Relaxed structures: Cu2Bi2Al2S3Cl8

Sheets with different numbers of (0001) layers were taken from layered Cu2Bi2Al2S3Cl8, stacked as in the bulk. Indices refer to the conventional cell of the ordered crystal (P63/m). Each sheet stands free in vacuum, and its atoms and in-plane lattice relaxed.

Cu2Bi2Al2S3Cl8 (P63/m), relaxed in PBE+D3(BJ) (Quantum ESPRESSO):
{"group": "P6_3/m", "cell": {"a": 6.543, "c": 22.958}, "sites": [["Al", "4f", "1/3", "2/3", 0.0781], ["Bi", "4f", "1/3", "2/3", 0.6743], ["Cl", "4f", "1/3", "2/3", 0.5138], ["Cl", "12i", 0.0816, 0.3274, 0.1149], ["Cu", "2a", 0, 0, 0.25], ["Cu", "2c", "1/3", "2/3", 0.25], ["S", "6h", 0.019, 0.352, 0.75]]}

A sheet of Cu2Bi2Al2S3Cl8 (P63/m), 1 layer, relaxed in PBE+D3(BJ) (Quantum ESPRESSO):
17
Lattice="6.5163 0 0 -3.2582 5.6433 0 0 0 25.1001" pbc="T T F"
Cl 0 3.762 6.355
Al 0 3.762 8.442
Cl 0.662 1.867 9.302
Cl -1.972 4.136 9.302
Cl 1.31 5.283 9.302
Bi 3.258 1.881 10.821
Cu 0 0 12.55
S 2.223 0.092 12.55
S 5.325 1.879 12.55
S 2.226 3.672 12.55
Cu 0 3.762 12.55
Bi 3.258 1.881 14.28
Cl 0.662 1.867 15.798
Cl -1.972 4.136 15.798
Cl 1.31 5.283 15.798
Al 0 3.762 16.658
Cl 0 3.762 18.745

A sheet of Cu2Bi2Al2S3Cl8 (P63/m), 2 layers, relaxed in PBE+D3(BJ) (Quantum ESPRESSO):
34
Lattice="6.5333 0 0 -3.2667 5.658 0 0 0 36.5491" pbc="T T F"
Cl 0 3.772 6.312
Al 0 3.772 8.4
Cl 0.652 1.874 9.26
Cl -1.97 4.157 9.26
Cl 1.318 5.286 9.26
Bi 3.267 1.886 10.755
Cu 0 0 12.487
S 2.233 0.099 12.486
S 5.331 1.884 12.486
S 2.236 3.675 12.486
Cu 0 3.772 12.489
Bi 3.267 1.886 14.221
Cl 0.556 1.854 15.613
Cl -1.939 4.25 15.613
Cl 1.383 5.212 15.613
Al 0 3.772 16.461
Cl 3.267 1.886 17.98
Cl 0 3.772 18.569
Al 3.267 1.886 20.088
Cl 1.884 0.446 20.936
Cl 5.205 1.408 20.936
Cl 2.711 3.804 20.936
Bi 0 3.772 22.328
Cu 0 0 24.062
Cu 3.267 1.886 24.06
S 1.03 1.983 24.063
S -2.064 3.774 24.063
S 1.034 5.559 24.063
Bi 0 3.772 25.795
Cl 1.948 0.372 27.289
Cl 5.237 1.501 27.289
Cl 2.615 3.784 27.289
Al 3.267 1.886 28.149
Cl 3.267 1.886 30.237
